Relaxed structures: GaAlPSb

Biaxial strain was applied to GaAlPSb in the (0001) plane. Positive strain is tensile. Indices refer to the conventional cell of the ordered crystal (P3m1). The atoms and the rest of the lattice relaxed, so that the only stress is the imposed one.

GaAlPSb (P3m1), relaxed in PBE+D3(BJ) (VASP):
{"group": "P3m1", "cell": {"a": 4.088, "c": 6.777}, "sites": [["Al", "1a", 0, 0, 0.526], ["Ga", "1c", "2/3", "1/3", 0.9791], ["P", "1a", 0, 0, 0.8753], ["Sb", "1c", "2/3", "1/3", 0.3698]]}

GaAlPSb (P3m1), relaxed in r2SCAN+rVV10 (VASP):
{"group": "P3m1", "cell": {"a": 4.087, "c": 6.778}, "sites": [["Al", "1a", 0, 0, 0.5252], ["Ga", "1c", "2/3", "1/3", 0.9805], ["P", "1a", 0, 0, 0.8749], ["Sb", "1c", "2/3", "1/3", 0.3696]]}

GaAlPSb (P3m1), relaxed in PBE+D3 (CP2K):
{"group": "P3m1", "cell": {"a": 4.117, "c": 6.811}, "sites": [["Al", "1a", 0, 0, 0.5258], ["Ga", "1c", "2/3", "1/3", 0.9784], ["P", "1a", 0, 0, 0.8748], ["Sb", "1c", "2/3", "1/3", 0.3712]]}

GaAlPSb (P3m1), +1% biaxial strain in the (0001) plane, relaxed in PBEsol (Quantum ESPRESSO):
{"group": "P3m1", "cell": {"a": 4.123, "c": 6.736}, "sites": [["Al", "1a", 0, 0, 0.524], ["Ga", "1c", "2/3", "1/3", 0.9788], ["P", "1a", 0, 0, 0.8765], ["Sb", "1c", "2/3", "1/3", 0.371]]}

GaAlPSb (P3m1), +1% biaxial strain in the (0001) plane, relaxed in PBE+D3(BJ) (VASP):
{"group": "P3m1", "cell": {"a": 4.129, "c": 6.749}, "sites": [["Al", "1a", 0, 0, 0.5247], ["Ga", "1c", "2/3", "1/3", 0.9785], ["P", "1a", 0, 0, 0.8757], ["Sb", "1c", "2/3", "1/3", 0.3713]]}

GaAlPSb (P3m1), +2% biaxial strain in the (0001) plane, relaxed in PBEsol (Quantum ESPRESSO):
{"group": "P3m1", "cell": {"a": 4.164, "c": 6.707}, "sites": [["Al", "1a", 0, 0, 0.5226], ["Ga", "1c", "2/3", "1/3", 0.9782], ["P", "1a", 0, 0, 0.8768], ["Sb", "1c", "2/3", "1/3", 0.3726]]}

GaAlPSb (P3m1), +2% biaxial strain in the (0001) plane, relaxed in PBE+D3(BJ) (VASP):
{"group": "P3m1", "cell": {"a": 4.17, "c": 6.722}, "sites": [["Al", "1a", 0, 0, 0.5233], ["Ga", "1c", "2/3", "1/3", 0.9779], ["P", "1a", 0, 0, 0.8761], ["Sb", "1c", "2/3", "1/3", 0.3728]]}

GaAlPSb (P3m1), +3% biaxial strain in the (0001) plane, relaxed in PBEsol (Quantum ESPRESSO):
{"group": "P3m1", "cell": {"a": 4.205, "c": 6.682}, "sites": [["Al", "1a", 0, 0, 0.5213], ["Ga", "1c", "2/3", "1/3", 0.9778], ["P", "1a", 0, 0, 0.8771], ["Sb", "1c", "2/3", "1/3", 0.374]]}

GaAlPSb (P3m1), +3% biaxial strain in the (0001) plane, relaxed in PBE+D3(BJ) (VASP):
{"group": "P3m1", "cell": {"a": 4.211, "c": 6.697}, "sites": [["Al", "1a", 0, 0, 0.522], ["Ga", "1c", "2/3", "1/3", 0.9774], ["P", "1a", 0, 0, 0.8764], ["Sb", "1c", "2/3", "1/3", 0.3743]]}

GaAlPSb (P3m1), +3% biaxial strain in the (0001) plane, relaxed in r2SCAN+rVV10 (VASP):
{"group": "P3m1", "cell": {"a": 4.21, "c": 6.701}, "sites": [["Al", "1a", 0, 0, 0.5214], ["Ga", "1c", "2/3", "1/3", 0.9789], ["P", "1a", 0, 0, 0.8758], ["Sb", "1c", "2/3", "1/3", 0.3741]]}

GaAlPSb (P3m1), +3% biaxial strain in the (0001) plane, other dimensions held, relaxed in PBEsol (Quantum ESPRESSO):
{"group": "P3m1", "cell": {"a": 4.205, "c": 6.764}, "sites": [["Al", "1a", 0, 0, 0.5221], ["Ga", "1c", "2/3", "1/3", 0.9788], ["P", "1a", 0, 0, 0.8759], ["Sb", "1c", "2/3", "1/3", 0.3734]]}

GaAlPSb (P3m1), +3% biaxial strain in the (0001) plane, other dimensions held, relaxed in PBE+D3(BJ) (VASP):
{"group": "P3m1", "cell": {"a": 4.211, "c": 6.777}, "sites": [["Al", "1a", 0, 0, 0.5229], ["Ga", "1c", "2/3", "1/3", 0.9784], ["P", "1a", 0, 0, 0.8752], ["Sb", "1c", "2/3", "1/3", 0.3737]]}

GaAlPSb (P3m1), +3% biaxial strain in the (0001) plane, other dimensions held, relaxed in PBE+D3 (CP2K):
{"group": "P3m1", "cell": {"a": 4.24, "c": 6.81}, "sites": [["Al", "1a", 0, 0, 0.5227], ["Ga", "1c", "2/3", "1/3", 0.978], ["P", "1a", 0, 0, 0.8746], ["Sb", "1c", "2/3", "1/3", 0.3748]]}
